Relaxed structures: Ga4AlAs5

Films of Ga4AlAs5 with (010) faces were cut to different thicknesses. Each has the bulk's composition, and bare surfaces. Indices refer to the conventional cell of the ordered crystal (Cm). On the cubic axes of the simpler crystal in which Al and Ga aren't told apart, (010) is of the type {110}. The in-plane lattice was held at the bulk's, and all atoms relaxed.

The (010) surface of Ga4AlAs5 (Cm), 4.1 Å film, relaxed in PBE (GPAW):
20
Lattice="12.2151 0.0005 0 -2.7088 9.6021 0 0 0 15.0385" pbc="T T F"
As 5.235 2.481 6.249
As 1.166 8.231 6.239
As 10.638 0.566 6.255
As -0.219 4.382 6.253
As 6.59 6.31 6.253
Ga 3.612 0.885 7.233
Ga 4.951 4.735 7.243
Ga -0.463 6.649 7.23
Ga 6.309 8.567 7.237
Al 10.39 2.805 7.258
Ga 6.999 1.848 7.809
Ga 1.556 3.766 7.801
Ga 8.365 5.686 7.806
Al 2.928 7.606 7.78
Ga -2.51 9.536 7.796
As 1.837 1.509 8.786
As 8.628 3.431 8.799
As 3.176 5.367 8.784
As 9.988 7.283 8.789
As 4.534 9.184 8.785

The (010) surface of Ga4AlAs5 (Cm), 6.1 Å film, relaxed in PBE (GPAW):
30
Lattice="12.2151 0.0005 0 -2.7088 9.6021 0 0 0 17.0769" pbc="T T F"
As 10.88 0.489 6.259
As 5.465 2.392 6.262
As 0.018 4.301 6.26
As 6.817 6.235 6.262
As 1.394 8.142 6.278
Ga 3.608 0.882 6.889
Al 10.388 2.811 6.904
Ga 4.952 4.731 6.881
Ga -0.473 6.64 6.888
Ga 6.315 8.58 6.877
Ga 11.948 0.109 8.538
As 1.838 1.51 8.538
Ga 6.536 2.005 8.538
As 8.633 3.433 8.538
Ga 1.095 3.926 8.538
As 3.189 5.358 8.538
Ga 7.889 5.862 8.538
As 9.978 7.284 8.538
Al 2.462 7.766 8.538
As 4.546 9.181 8.538
Ga 3.608 0.882 10.188
Al 10.388 2.811 10.173
Ga 4.952 4.731 10.196
Ga -0.473 6.64 10.189
Ga 6.315 8.58 10.2
As 10.88 0.489 10.818
As 5.465 2.392 10.815
As 0.018 4.301 10.817
As 6.817 6.235 10.815
As 1.394 8.142 10.799

The (010) surface of Ga4AlAs5 (Cm), 8.2 Å film, relaxed in PBE (GPAW):
40
Lattice="12.2151 0.0005 0 -2.7088 9.6021 0 0 0 19.1154" pbc="T T F"
As 10.877 0.485 6.238
As 5.462 2.395 6.242
As 0.02 4.301 6.242
As 6.816 6.234 6.243
As 1.389 8.147 6.246
Ga 3.663 0.865 6.988
Al 10.456 2.784 7.012
Ga 5.008 4.713 6.984
Ga -0.412 6.621 6.986
Ga 6.37 8.557 6.981
Ga 12.061 0.06 8.408
Ga 6.642 1.971 8.415
Ga 1.209 3.893 8.412
Ga 8.001 5.814 8.412
Al 2.557 7.738 8.406
As 1.903 1.488 8.598
As 8.702 3.404 8.605
As 3.253 5.345 8.597
As 10.048 7.255 8.597
As 4.605 9.158 8.596
As 10.715 0.544 10.518
As 5.295 2.454 10.518
As -0.148 4.357 10.519
As 6.657 6.289 10.518
As 1.24 8.205 10.51
Ga 3.248 1.012 10.703
Al 10.019 2.937 10.71
Ga 4.599 4.861 10.708
Ga -0.82 6.772 10.7
Ga 5.963 8.694 10.704
Ga 7.049 1.82 12.13
Ga 1.617 3.756 12.135
Ga 8.416 5.666 12.128
Al 2.994 7.584 12.103
Ga -2.454 9.513 12.131
As 2.063 1.432 12.872
As 8.851 3.347 12.869
As 3.415 5.285 12.877
As -2 7.196 12.873
As 4.773 9.102 12.874
